Relaxed structures: W2MoSi6

In W2MoSi6, every Mo atom was replaced by V, Nb or Ta. Each began in the structure of W2MoSi6, and the atoms and the lattice relaxed within its symmetry.

W2NbSi6 (Fmmm), relaxed in PBE (GPAW):
{"group": "Fmmm", "cell": {"a": 4.594, "b": 7.984, "c": 13.786}, "sites": [["Nb", "4b", 0, 0, 0.5], ["Si", "8h", 0, 0.1661, 0], ["Si", "16m", 0, 0.166, 0.3327], ["W", "8i", 0, 0, 0.1676]]}
